Relaxed structures: LaB4C2

In LaB4C2, a fraction x of the La atoms was replaced by Nd. Every composition used one cell of 14 atoms with 2 of these sites, and the atoms and the lattice relaxed.

NdB4C2 (P4/mmm), spin-polarized, relaxed in LDA (VASP):
{"group": "P4/mmm", "cell": {"a": 4.118, "c": 3.657}, "sites": [["B", "4o", 0.195, 0.5, 0.5], ["C", "2h", 0.5, 0.5, 0.1975], ["Nd", "1a", 0, 0, 0]]}
